Relaxed structures: Sc3In2AlN6

In Sc3In2AlN6, every Al atom was replaced by Ga or Y. Each began in the structure of Sc3In2AlN6, and the atoms and the lattice relaxed within its symmetry.

Sc3In2AlN6 (Amm2), relaxed in PBEsol (our DFT code):
{"group": "Amm2", "cell": {"a": 4.489, "b": 4.494, "c": 13.407}, "sites": [["Al", "2a", 0, 0, 0.6699], ["In", "2a", 0, 0, 0.0009], ["In", "2b", 0.5, 0, 0.5013], ["N", "2a", 0, 0, 0.1712], ["N", "2a", 0, 0, 0.5158], ["N", "2a", 0, 0, 0.822], ["N", "2b", 0.5, 0, 0.3286], ["N", "2b", 0.5, 0, 0.67], ["N", "2b", 0.5, 0, 0.9977], ["Sc", "2a", 0, 0, 0.3279], ["Sc", "2b", 0.5, 0, 0.1654], ["Sc", "2b", 0.5, 0, 0.8291]]}

Sc3In2AlN6 (Amm2), relaxed in BEEF-vdW (VASP):
{"group": "Amm2", "cell": {"a": 4.547, "b": 4.552, "c": 13.592}, "sites": [["Al", "2a", 0, 0, 0.6699], ["In", "2a", 0, 0, 0.0011], ["In", "2b", 0.5, 0, 0.5016], ["N", "2a", 0, 0, 0.1713], ["N", "2a", 0, 0, 0.5182], ["N", "2a", 0, 0, 0.821], ["N", "2b", 0.5, 0, 0.3286], ["N", "2b", 0.5, 0, 0.6704], ["N", "2b", 0.5, 0, 0.9978], ["Sc", "2a", 0, 0, 0.3261], ["Sc", "2b", 0.5, 0, 0.1654], ["Sc", "2b", 0.5, 0, 0.8285]]}

Sc3In2GaN6 (Amm2), relaxed in r2SCAN (our DFT code):
{"group": "Amm2", "cell": {"a": 4.535, "b": 4.539, "c": 13.479}, "sites": [["Ga", "2a", 0, 0, 0.6697], ["In", "2a", 0, 0, 0.0019], ["In", "2b", 0.5, 0, 0.5011], ["N", "2a", 0, 0, 0.1705], ["N", "2a", 0, 0, 0.5115], ["N", "2a", 0, 0, 0.8262], ["N", "2b", 0.5, 0, 0.3286], ["N", "2b", 0.5, 0, 0.6693], ["N", "2b", 0.5, 0, 0.9983], ["Sc", "2a", 0, 0, 0.328], ["Sc", "2b", 0.5, 0, 0.1654], ["Sc", "2b", 0.5, 0, 0.8295]]}

Sc3In2GaN6 (Amm2), relaxed in BEEF-vdW (VASP):
{"group": "Amm2", "cell": {"a": 4.58, "b": 4.584, "c": 13.632}, "sites": [["Ga", "2a", 0, 0, 0.6698], ["In", "2a", 0, 0, 0.002], ["In", "2b", 0.5, 0, 0.501], ["N", "2a", 0, 0, 0.1711], ["N", "2a", 0, 0, 0.512], ["N", "2a", 0, 0, 0.8267], ["N", "2b", 0.5, 0, 0.3277], ["N", "2b", 0.5, 0, 0.6699], ["N", "2b", 0.5, 0, 0.9984], ["Sc", "2a", 0, 0, 0.3267], ["Sc", "2b", 0.5, 0, 0.1655], ["Sc", "2b", 0.5, 0, 0.8291]]}

Sc3In2YN6 (Amm2), relaxed in HSE06 (our DFT code):
{"group": "Amm2", "cell": {"a": 4.617, "b": 4.619, "c": 13.828}, "sites": [["In", "2a", 0, 0, 0.9981], ["In", "2b", 0.5, 0, 0.4972], ["N", "2a", 0, 0, 0.1719], ["N", "2a", 0, 0, 0.4935], ["N", "2a", 0, 0, 0.8349], ["N", "2b", 0.5, 0, 0.0017], ["N", "2b", 0.5, 0, 0.3291], ["N", "2b", 0.5, 0, 0.6729], ["Sc", "2a", 0, 0, 0.3331], ["Sc", "2b", 0.5, 0, 0.1692], ["Sc", "2b", 0.5, 0, 0.8341], ["Y", "2a", 0, 0, 0.6642]]}

Sc3In2YN6 (Amm2), relaxed in PBEsol (our DFT code):
{"group": "Amm2", "cell": {"a": 4.6, "b": 4.603, "c": 13.837}, "sites": [["In", "2a", 0, 0, 0.9978], ["In", "2b", 0.5, 0, 0.4968], ["N", "2a", 0, 0, 0.1734], ["N", "2a", 0, 0, 0.4934], ["N", "2a", 0, 0, 0.8342], ["N", "2b", 0.5, 0, 0.0022], ["N", "2b", 0.5, 0, 0.3284], ["N", "2b", 0.5, 0, 0.6744], ["Sc", "2a", 0, 0, 0.3323], ["Sc", "2b", 0.5, 0, 0.1701], ["Sc", "2b", 0.5, 0, 0.8333], ["Y", "2a", 0, 0, 0.6637]]}

Sc3In2YN6 (Amm2), relaxed in r2SCAN (our DFT code):
{"group": "Amm2", "cell": {"a": 4.628, "b": 4.63, "c": 13.888}, "sites": [["In", "2a", 0, 0, 0.998], ["In", "2b", 0.5, 0, 0.497], ["N", "2a", 0, 0, 0.1724], ["N", "2a", 0, 0, 0.4934], ["N", "2a", 0, 0, 0.8348], ["N", "2b", 0.5, 0, 0.0018], ["N", "2b", 0.5, 0, 0.329], ["N", "2b", 0.5, 0, 0.6734], ["Sc", "2a", 0, 0, 0.3328], ["Sc", "2b", 0.5, 0, 0.1696], ["Sc", "2b", 0.5, 0, 0.8337], ["Y", "2a", 0, 0, 0.6642]]}

Sc3In2YN6 (Amm2), relaxed in BEEF-vdW (VASP):
{"group": "Amm2", "cell": {"a": 4.661, "b": 4.664, "c": 14.033}, "sites": [["In", "2a", 0, 0, 0.9975], ["In", "2b", 0.5, 0, 0.4967], ["N", "2a", 0, 0, 0.1736], ["N", "2a", 0, 0, 0.4935], ["N", "2a", 0, 0, 0.8339], ["N", "2b", 0.5, 0, 0.0022], ["N", "2b", 0.5, 0, 0.3282], ["N", "2b", 0.5, 0, 0.6747], ["Sc", "2a", 0, 0, 0.3322], ["Sc", "2b", 0.5, 0, 0.1704], ["Sc", "2b", 0.5, 0, 0.8329], ["Y", "2a", 0, 0, 0.6641]]}
